RhAgCu4 (R-3m)

RhAgCu4 was built from CoAgCu4 (R-3m; itself made from NiSi2 by substitution) by replacing Co by Rh.

The geometry is from PBEsol (VASP, 500 eV cutoff) under symmetry constraints. Single-point runs followed with r2SCAN (VASP).

Computing times, on virtual CPUs of a shared server
Method | k-points | One run
PBEsol (VASP) | 11×11×11 | 87 s on 6 CPUs
r2SCAN (VASP) | 11×11×11 | 4.4 min on 8 CPUs
One run is the wall time to compute the 6-atom cell from scratch, at fixed geometry with those k-points, plus any analysis of its bands, orbitals and charges, which differs between methods.

A machine-learned potential finds that this structure, once disturbed, distorts and gains at least 429 meV per atom. The density of states is a broadened average over interpolated bands, and can be 20% or more from the value at the Fermi level itself. The orbitals' densities at the program's own Fermi level add up to more than the PBEsol density of states. Two such values in three are over 10% too low, and some by half.

The crystal is trigonal (R-3m). Its primitive cell in extended XYZ format, in Å:
6
Lattice="1.875 3.2476 0 -1.875 3.2476 0 0 -2.1651 7.5387" pbc="T T T"
Rh 0 2.165 3.769
Cu 0 2.165 1.317
Cu 0 0 2.622
Cu 0 4.33 4.917
Cu 0 2.165 6.222
Ag 0 0 0

In PBEsol it is unstable against its elements.

Property | PBEsol | r2SCAN
Formation energy (eV/atom) | 0.587 | n/a
Volume per atom (Å³) | 15.30 | n/a
Density of states at E_F (states/eV per atom) | 0.70 | 0.62

It has no band gap in PBEsol, and the states at the Fermi level are mainly Rh d and Cu d. Local-orbital vdW-DF-cx in the program SIESTA has no result, as its cell changes shape by over a third as it relaxes. The machine-learned potential MACE-MPA-0 has no result, as its cell changes shape by over a third as it relaxes.